Relaxed structures: Fe4GaAl5

In Fe4GaAl5, the spins of the Fe atoms were started parallel, alternating in sign from one plane of Fe to the next, or absent. Indices refer to the conventional cell of the ordered crystal (P4/mmm). The atoms, the lattice and the sizes of the moments relaxed in each state.

Fe4GaAl5 (P4/mmm), spins ferromagnetic, relaxed in r2SCAN (doubtful):
{"group": "P4/mmm", "cell": {"a": 3.014, "c": 13.832}, "sites": [["Al", "1d", 0.5, 0.5, 0.5], ["Al", "2h", 0.5, 0.5, 0.1167], ["Al", "2h", 0.5, 0.5, 0.3041], ["Fe", "2g", 0, 0, 0.2021], ["Fe", "2g", 0, 0, 0.4082], ["Ga", "1a", 0, 0, 0]]}

Fe4GaAl5 (P4/mmm), spins alternating (100) planes, relaxed in PBEsol:
{"group": "P4/mmm", "cell": {"a": 2.917, "c": 14.387}, "sites": [["Al", "1d", 0.5, 0.5, 0.5], ["Al", "2h", 0.5, 0.5, 0.1236], ["Al", "2h", 0.5, 0.5, 0.3079], ["Fe", "2g", 0, 0, 0.2074], ["Fe", "2g", 0, 0, 0.405], ["Ga", "1a", 0, 0, 0]]}

Fe4GaAl5 (P4/mmm), spins alternating (110) planes, relaxed in PBEsol:
{"group": "P4/mmm", "cell": {"a": 2.924, "c": 14.315}, "sites": [["Al", "1d", 0.5, 0.5, 0.5], ["Al", "2h", 0.5, 0.5, 0.1232], ["Al", "2h", 0.5, 0.5, 0.3085], ["Fe", "2g", 0, 0, 0.2077], ["Fe", "2g", 0, 0, 0.4049], ["Ga", "1a", 0, 0, 0]]}

Fe4GaAl5 (P4/mmm), spins alternating (110) planes, relaxed in r2SCAN:
{"group": "P4/mmm", "cell": {"a": 3.025, "c": 14.051}, "sites": [["Al", "1d", 0.5, 0.5, 0.5], ["Al", "2h", 0.5, 0.5, 0.1155], ["Al", "2h", 0.5, 0.5, 0.3041], ["Fe", "2g", 0, 0, 0.2025], ["Fe", "2g", 0, 0, 0.4081], ["Ga", "1a", 0, 0, 0]]}

Fe4GaAl5 (P4/mmm), no spin, relaxed in PBEsol:
{"group": "P4/mmm", "cell": {"a": 2.907, "c": 14.46}, "sites": [["Al", "1d", 0.5, 0.5, 0.5], ["Al", "2h", 0.5, 0.5, 0.1241], ["Al", "2h", 0.5, 0.5, 0.3083], ["Fe", "2g", 0, 0, 0.2077], ["Fe", "2g", 0, 0, 0.4043], ["Ga", "1a", 0, 0, 0]]}

Fe4GaAl5 (P4/mmm), no spin, relaxed in r2SCAN:
{"group": "P4/mmm", "cell": {"a": 2.912, "c": 14.411}, "sites": [["Al", "1d", 0.5, 0.5, 0.5], ["Al", "2h", 0.5, 0.5, 0.1227], ["Al", "2h", 0.5, 0.5, 0.3074], ["Fe", "2g", 0, 0, 0.2056], ["Fe", "2g", 0, 0, 0.4034], ["Ga", "1a", 0, 0, 0]]}
